Computed properties of Mg3SSe2 (P-3m1)

Mg3SSe2 was derived from Cd3SSe2 (P-3m1; itself made from CdSe by substitution) by replacing Cd by Mg.

r2SCAN: meta-GGA DFT (VASP), gave the structure
PBEsol: plane-wave DFT (VASP), relaxed for itself
PET-MAD-S 1.6: machine-learned potential, relaxed for itself

Computing times, on virtual CPUs of a shared Intel Xeon server
Method | k-points | One run
r2SCAN (VASP) | 12×12×4 | 3.8 min on 1 CPU
PBEsol (VASP) | 12×12×4 | 69 s on 1 CPU
r2SCAN+D4 (VASP) | 12×12×4 | 6.9 min on 1 CPU
PET-MAD-S 1.6 | n/a | under 1 s on 1 CPU
One run is the wall time to compute the 6-atom cell from scratch, at fixed geometry with those k-points, plus any analysis of its bands, orbitals and charges, which differs between methods.

The formation energy's elemental references include the S8 molecule.

data_Mg3SSe2
_symmetry_space_group_name_H-M 'P-3m1'
_symmetry_Int_Tables_number 164
_cell_length_a 3.8
_cell_length_b 3.8
_cell_length_c 9.31
_cell_angle_alpha 90
_cell_angle_beta 90
_cell_angle_gamma 120
loop_
_atom_site_label
_atom_site_fract_x
_atom_site_fract_y
_atom_site_fract_z
S1 0 0 0
Se1 0.6667 0.3333 0.3292
Mg1 0.3333 0.6667 0.1583
Mg2 0 0 0.5

Property | Method and value
Band gap (eV) | r2SCAN gives 2.55, PBEsol gives 1.86
Formation energy (eV/atom) | r2SCAN gives −1.524, PBEsol gives −1.330, PET-MAD-S 1.6 gives −1.539
Volume per atom (Å³) | r2SCAN gives 19.41, PBEsol gives 19.24, PET-MAD-S 1.6 gives 19.56
Bulk modulus (GPa) | PET-MAD-S 1.6 gives 70
Harmonic-mean electron mass (m_e) | r2SCAN gives 0.315, PBEsol gives 0.302
Harmonic-mean hole mass (m_e) | r2SCAN gives 0.46, PBEsol gives 0.40

In r2SCAN the gap is indirect; the valence edge is mainly Se p; the conduction edge is mainly Mg s.

At 0 K, PET-MAD-S 1.6 finds no imaginary vibration in a supercell of 24 atoms.